Relaxed structures: NaLiY2F8

One point defect at a time was put into NaLiY2F8: F vacancy (next to 2 Y); F vacancy (next to 1 Li, 1 Na and 2 Y); Li interstitial. The perfect cell has 24 atoms. Its lattice was held, and the atoms relaxed.

NaLiY2F8 (Cmcm), relaxed in r2SCAN+D3(BJ):
{"group": "Cmcm", "cell": {"a": 10.415, "b": 8.246, "c": 6.99}, "sites": [["F", "4c", 0, 0.0869, 0.75], ["F", "4c", 0, 0.394, 0.75], ["F", "8g", 0.2167, 0.4707, 0.25], ["F", "16h", 0.1369, 0.1984, 0.0516], ["Li", "4a", 0, 0, 0], ["Na", "4c", 0, 0.3381, 0.25], ["Y", "8g", 0.1863, 0.2643, 0.75]]}

A neutral F vacancy (next to 2 Y) in NaLiY2F8 (Cmcm), 24-atom cell, spin-polarized, relaxed in HSE06:
23
Lattice="5.2488 -4.1465 0 5.2488 4.1465 0 0 0 7.0447" pbc="T T T"
F 3.784 -2.471 0.354
F 6.732 -2.39 0.372
Na 5.216 -1.348 1.761
F 2.955 -0.209 1.761
F 5.291 0.883 1.761
Y 3.301 1.989 1.761
Y 7.217 1.961 1.761
F 5.221 3.427 1.761
F 3.784 -2.471 3.168
F 6.732 -2.39 3.151
Li 5.195 4.029 3.574
F 3.838 2.485 3.886
F 6.685 2.487 3.879
F 5.26 -3.439 5.284
Y 3.282 -1.948 5.284
Y 7.211 -1.945 5.284
F 5.244 -0.909 5.284
F 2.954 0.243 5.284
F 7.548 0.238 5.284
Na 5.262 1.297 5.284
F 3.838 2.485 6.681
F 6.685 2.487 6.688
Li 5.195 4.029 6.993

A neutral F vacancy (next to 2 Y) in NaLiY2F8 (Cmcm), 24-atom cell, spin-polarized, relaxed in PBEsol:
23
Lattice="5.2118 -4.1357 0 5.2118 4.1357 0 0 0 7.0022" pbc="T T T"
F 3.761 -2.492 0.359
F 6.669 -2.437 0.372
Na 5.18 -1.34 1.751
F 2.951 -0.223 1.751
F 5.255 0.875 1.751
Y 3.278 1.967 1.751
Y 7.16 1.961 1.751
F 5.186 3.402 1.751
F 3.761 -2.492 3.142
F 6.669 -2.437 3.129
Li 5.174 4.085 3.527
F 3.797 2.482 3.86
F 6.643 2.492 3.857
F 5.218 -3.404 5.252
Y 3.26 -1.945 5.252
Y 7.16 -1.939 5.252
F 5.207 -0.897 5.252
F 2.933 0.241 5.252
F 7.494 0.239 5.252
Na 5.223 1.303 5.252
F 3.797 2.482 6.644
F 6.643 2.492 6.646
Li 5.174 4.085 6.977

A neutral F vacancy (next to 2 Y) in NaLiY2F8 (Cmcm), 24-atom cell, spin-polarized, relaxed in r2SCAN:
23
Lattice="5.2237 -4.1373 0 5.2237 4.1373 0 0 0 7.0169" pbc="T T T"
F 3.778 -2.501 0.359
F 6.67 -2.44 0.374
Na 5.176 -1.353 1.754
F 2.956 -0.23 1.754
F 5.258 0.864 1.754
Y 7.178 1.938 1.754
Y 3.278 1.979 1.754
F 5.203 3.409 1.754
F 3.778 -2.501 3.149
F 6.67 -2.44 3.135
Li 5.211 4.083 3.533
F 3.808 2.49 3.872
F 6.653 2.497 3.867
F 5.235 -3.415 5.263
Y 3.271 -1.943 5.263
Y 7.172 -1.937 5.263
F 5.218 -0.884 5.263
F 2.946 0.248 5.263
F 7.497 0.248 5.263
Na 5.232 1.321 5.263
F 3.808 2.49 6.653
F 6.653 2.497 6.659
Li 5.211 4.083 6.993

A neutral F vacancy (next to 2 Y) in NaLiY2F8 (Cmcm), 24-atom cell, spin-polarized, relaxed in r2SCAN+D3(BJ):
23
Lattice="5.2073 -4.1232 0 5.2073 4.1232 0 0 0 6.9897" pbc="T T T"
F 3.773 -2.505 0.359
F 6.642 -2.445 0.374
Na 5.158 -1.35 1.747
F 2.949 -0.236 1.747
F 5.238 0.854 1.747
Y 7.156 1.922 1.747
Y 3.265 1.972 1.747
F 5.187 3.398 1.747
F 3.773 -2.505 3.135
F 6.642 -2.445 3.121
Li 5.202 4.086 3.51
F 3.794 2.488 3.858
F 6.633 2.492 3.851
F 5.219 -3.403 5.242
Y 3.263 -1.936 5.242
Y 7.148 -1.93 5.242
F 5.201 -0.874 5.242
F 2.941 0.25 5.242
F 7.466 0.251 5.242
Na 5.214 1.325 5.242
F 3.794 2.488 6.627
F 6.633 2.492 6.633
Li 5.202 4.086 6.975

A neutral F vacancy (next to 1 Li, 1 Na and 2 Y) in NaLiY2F8 (Cmcm), 24-atom cell, spin-polarized, relaxed in HSE06:
23
Lattice="5.2488 -4.1465 0 5.2488 4.1465 0 0 0 7.0447" pbc="T T T"
F 3.778 -2.392 0.369
Na 5.254 -1.299 1.758
F 2.934 -0.198 1.782
F 7.568 -0.209 1.826
F 5.26 0.912 1.757
Y 3.307 1.98 1.794
Y 7.213 1.975 1.769
F 5.248 3.447 1.758
F 3.833 -2.478 3.174
F 6.673 -2.503 3.151
Li 5.27 -3.947 3.438
F 3.786 2.439 3.918
F 6.726 2.445 3.888
F 5.248 -0.901 5.158
Na 5.251 1.298 5.247
F 5.271 -3.428 5.32
Y 3.29 -1.954 5.292
Y 7.204 -1.953 5.298
F 2.934 0.225 5.35
F 7.563 0.227 5.338
F 3.806 2.464 6.705
F 6.646 2.462 6.688
Li 5.215 3.868 6.923

A neutral F vacancy (next to 1 Li, 1 Na and 2 Y) in NaLiY2F8 (Cmcm), 24-atom cell, spin-polarized, relaxed in PBEsol:
23
Lattice="5.2118 -4.1357 0 5.2118 4.1357 0 0 0 7.0022" pbc="T T T"
F 3.766 -2.429 0.36
F 5.226 0.895 1.708
Na 5.219 -1.313 1.786
F 2.927 -0.212 1.752
F 7.508 -0.223 1.83
Y 3.29 1.964 1.785
Y 7.165 1.96 1.751
F 5.21 3.414 1.751
F 6.652 -2.538 3.129
F 3.78 -2.492 3.152
Li 5.249 -4.06 3.478
F 3.783 2.473 3.9
F 6.659 2.485 3.863
F 5.208 -0.885 5.017
Y 7.149 -1.931 5.247
F 5.237 -3.39 5.294
Y 3.265 -1.933 5.252
F 2.927 0.246 5.329
F 7.493 0.246 5.306
Na 5.213 1.299 5.252
F 6.612 2.48 6.643
F 3.756 2.482 6.665
Li 5.142 3.935 6.92

A neutral F vacancy (next to 1 Li, 1 Na and 2 Y) in NaLiY2F8 (Cmcm), 24-atom cell, spin-polarized, relaxed in r2SCAN:
23
Lattice="5.2237 -4.1373 0 5.2237 4.1373 0 0 0 7.0169" pbc="T T T"
F 3.785 -2.417 0.369
F 5.233 0.889 1.531
Y 7.175 1.95 1.748
F 2.973 -0.241 1.841
Y 3.291 1.954 1.766
F 5.223 3.413 1.763
Na 5.214 -1.301 1.872
F 7.486 -0.245 1.883
F 6.665 -2.578 3.133
F 3.783 -2.555 3.162
Li 5.241 -4.06 3.487
F 3.799 2.46 3.899
F 6.667 2.466 3.875
F 5.222 -0.87 4.882
F 5.246 -3.381 5.317
Y 3.281 -1.926 5.257
Y 7.166 -1.922 5.251
Na 5.226 1.306 5.306
F 2.969 0.263 5.383
F 7.483 0.265 5.367
F 3.777 2.535 6.667
F 6.641 2.532 6.654
Li 5.161 3.938 6.94

A neutral F vacancy (next to 1 Li, 1 Na and 2 Y) in NaLiY2F8 (Cmcm), 24-atom cell, spin-polarized, relaxed in r2SCAN+D3(BJ):
23
Lattice="5.2073 -4.1232 0 5.2073 4.1232 0 0 0 6.9897" pbc="T T T"
F 3.78 -2.429 0.371
F 5.215 0.876 1.398
Y 3.28 1.934 1.744
Y 7.148 1.93 1.734
F 5.206 3.387 1.763
Na 5.192 -1.286 1.922
F 2.99 -0.261 1.87
F 7.43 -0.265 1.914
F 6.652 -2.607 3.117
F 3.759 -2.586 3.153
Li 5.225 -4.077 3.488
F 3.796 2.446 3.878
F 6.64 2.463 3.861
F 5.207 -0.854 4.76
Y 3.276 -1.909 5.231
Y 7.144 -1.904 5.215
F 5.234 -3.351 5.302
Na 5.212 1.302 5.328
F 2.987 0.279 5.398
F 7.436 0.281 5.367
F 3.756 2.571 6.635
F 6.636 2.564 6.628
Li 5.133 3.966 6.935

A neutral Li interstitial in NaLiY2F8 (Cmcm), 24-atom cell, spin-polarized, relaxed in HSE06:
25
Lattice="5.2488 -4.1465 0 5.2488 4.1465 0 0 0 7.0447" pbc="T T T"
F 3.684 -2.703 0.213
F 6.692 -2.598 0.321
F 2.924 -0.452 1.575
Y 3.408 1.667 1.634
Y 7.002 1.774 1.554
Na 5.227 -1.392 1.703
F 5.212 3.255 1.697
F 7.612 -0.388 1.851
F 5.237 0.724 2.632
F 6.752 -2.654 3.11
F 3.791 -2.571 3.089
Li 0.573 -0.063 3.432
Li 8.491 -0.072 3.389
F 6.798 2.559 3.749
F 3.718 2.45 3.826
F 7.545 0.211 4.926
Na 5.244 1.253 5.071
F 5.256 -3.52 5.157
Y 3.276 -1.917 5.216
F 5.245 -0.981 5.156
F 2.996 0.246 5.216
Y 7.151 -2.03 5.279
F 6.691 2.543 6.503
F 3.674 2.601 6.614
Li 10.308 -0.129 6.908

A neutral Li interstitial in NaLiY2F8 (Cmcm), 24-atom cell, spin-polarized, relaxed in PBEsol:
25
Lattice="5.2118 -4.1357 0 5.2118 4.1357 0 0 0 7.0022" pbc="T T T"
F 3.671 -2.686 0.226
F 6.624 -2.639 0.324
F 2.895 -0.447 1.621
Y 3.353 1.672 1.639
Y 6.994 1.771 1.56
Na 5.199 -1.379 1.727
F 5.177 3.235 1.697
F 7.553 -0.405 1.856
F 5.205 0.753 2.517
F 3.732 -2.576 3.035
F 6.717 -2.658 3.08
Li 0.58 -0.075 3.415
Li 8.441 -0.085 3.395
F 3.699 2.422 3.828
F 6.737 2.524 3.76
F 5.203 -0.968 4.81
F 7.51 0.218 4.932
F 5.196 -3.475 5.131
Na 5.203 1.243 5.094
Y 3.268 -1.899 5.188
F 2.947 0.252 5.198
Y 7.079 -2.001 5.261
F 6.638 2.552 6.493
F 3.653 2.575 6.595
Li 10.287 -0.106 6.899

A neutral Li interstitial in NaLiY2F8 (Cmcm), 24-atom cell, spin-polarized, relaxed in r2SCAN:
25
Lattice="5.2237 -4.1373 0 5.2237 4.1373 0 0 0 7.0169" pbc="T T T"
F 3.67 -2.711 0.223
F 6.645 -2.624 0.319
F 2.928 -0.465 1.56
Y 3.401 1.656 1.626
Y 6.97 1.764 1.554
Na 5.209 -1.397 1.702
F 5.182 3.252 1.699
F 7.56 -0.408 1.834
F 5.217 0.704 2.656
F 6.717 -2.653 3.09
F 3.777 -2.572 3.059
Li 0.538 -0.061 3.413
Li 8.44 -0.075 3.365
F 6.762 2.566 3.739
F 3.714 2.454 3.816
F 7.493 0.219 4.896
Na 5.223 1.264 5.044
F 5.211 -3.5 5.129
F 5.222 -0.959 5.145
Y 3.266 -1.915 5.198
F 2.995 0.252 5.193
Y 7.119 -2.021 5.255
F 6.645 2.559 6.476
F 3.665 2.605 6.582
Li 10.298 -0.115 6.891

A neutral Li interstitial in NaLiY2F8 (Cmcm), 24-atom cell, spin-polarized, relaxed in r2SCAN+D3(BJ):
25
Lattice="5.2073 -4.1232 0 5.2073 4.1232 0 0 0 6.9897" pbc="T T T"
F 3.654 -2.72 0.224
F 6.628 -2.639 0.317
F 2.931 -0.472 1.531
Y 6.938 1.755 1.547
Y 3.397 1.646 1.617
Na 5.187 -1.395 1.66
F 5.162 3.251 1.694
F 7.528 -0.41 1.813
F 5.199 0.679 2.67
F 3.782 -2.557 3.048
F 6.69 -2.635 3.076
Li 8.414 -0.07 3.337
Li 0.526 -0.056 3.396
F 6.741 2.564 3.717
F 3.711 2.454 3.797
F 7.455 0.22 4.858
Na 5.207 1.264 5.027
F 5.189 -3.486 5.102
Y 7.1 -2.013 5.232
Y 3.258 -1.911 5.178
F 2.995 0.252 5.153
F 5.208 -0.948 5.268
F 6.62 2.553 6.442
F 3.653 2.605 6.551
Li 10.274 -0.108 6.865
